Relaxed structures: In2Ga3As5

In In2Ga3As5, every As atom was replaced by N or P. Each began in the structure of In2Ga3As5, and the atoms and the lattice relaxed within its symmetry.

In2Ga3As5 (R3m), relaxed in LDA (SIESTA):
{"group": "R3m", "cell": {"a": 4.111, "c": 50.482}, "sites": [["As", "3a", 0, 0, 0.15], ["As", "3a", 0, 0, 0.3485], ["As", "3a", 0, 0, 0.5471], ["As", "3a", 0, 0, 0.7532], ["As", "3a", 0, 0, 0.9517], ["Ga", "3a", 0, 0, 0.0001], ["Ga", "3a", 0, 0, 0.1985], ["Ga", "3a", 0, 0, 0.8015], ["In", "3a", 0, 0, 0.4004], ["In", "3a", 0, 0, 0.5989]]}

In2Ga3N5 (R3m), relaxed in PBE (VASP):
{"group": "R3m", "cell": {"a": 3.357, "c": 41.408}, "sites": [["Ga", "3a", 0, 0, 0.0003], ["Ga", "3a", 0, 0, 0.1983], ["Ga", "3a", 0, 0, 0.8025], ["In", "3a", 0, 0, 0.4013], ["In", "3a", 0, 0, 0.5992], ["N", "3a", 0, 0, 0.0472], ["N", "3a", 0, 0, 0.2451], ["N", "3a", 0, 0, 0.4542], ["N", "3a", 0, 0, 0.6521], ["N", "3a", 0, 0, 0.8499]]}

In2Ga3N5 (R3m), relaxed in LDA (SIESTA):
{"group": "R3m", "cell": {"a": 3.296, "c": 40.766}, "sites": [["Ga", "3a", 0, 0, 0.1975], ["Ga", "3a", 0, 0, 0.8019], ["Ga", "3a", 0, 0, 0.9997], ["In", "3a", 0, 0, 0.4007], ["In", "3a", 0, 0, 0.5985], ["N", "3a", 0, 0, 0.1501], ["N", "3a", 0, 0, 0.3479], ["N", "3a", 0, 0, 0.5457], ["N", "3a", 0, 0, 0.7551], ["N", "3a", 0, 0, 0.9529]]}

In2Ga3P5 (R3m), relaxed in LDA (SIESTA):
{"group": "R3m", "cell": {"a": 3.954, "c": 48.643}, "sites": [["Ga", "3a", 0, 0, 0.1984], ["Ga", "3a", 0, 0, 0.8016], ["Ga", "3a", 0, 0, 0], ["In", "3a", 0, 0, 0.4012], ["In", "3a", 0, 0, 0.5996], ["P", "3a", 0, 0, 0.0481], ["P", "3a", 0, 0, 0.2465], ["P", "3a", 0, 0, 0.4532], ["P", "3a", 0, 0, 0.6516], ["P", "3a", 0, 0, 0.85]]}

In2Ga3P5 (R3m), held on the lattice of In2Ga3As5, relaxed in PBE (VASP):
{"group": "R3m", "cell": {"a": 4.193, "c": 51.462}, "sites": [["Ga", "3a", 0, 0, 0.1982], ["Ga", "3a", 0, 0, 0.8012], ["Ga", "3a", 0, 0, 0.9997], ["In", "3a", 0, 0, 0.4009], ["In", "3a", 0, 0, 0.5994], ["P", "3a", 0, 0, 0.15], ["P", "3a", 0, 0, 0.3486], ["P", "3a", 0, 0, 0.5471], ["P", "3a", 0, 0, 0.7532], ["P", "3a", 0, 0, 0.9517]]}

In2Ga3P5 (R3m), held on the lattice of In2Ga3As5, relaxed in LDA (SIESTA):
{"group": "R3m", "cell": {"a": 4.111, "c": 50.482}, "sites": [["Ga", "3a", 0, 0, 0.1983], ["Ga", "3a", 0, 0, 0.8013], ["Ga", "3a", 0, 0, 0.9998], ["In", "3a", 0, 0, 0.4007], ["In", "3a", 0, 0, 0.5993], ["P", "3a", 0, 0, 0.15], ["P", "3a", 0, 0, 0.3486], ["P", "3a", 0, 0, 0.5471], ["P", "3a", 0, 0, 0.7532], ["P", "3a", 0, 0, 0.9517]]}
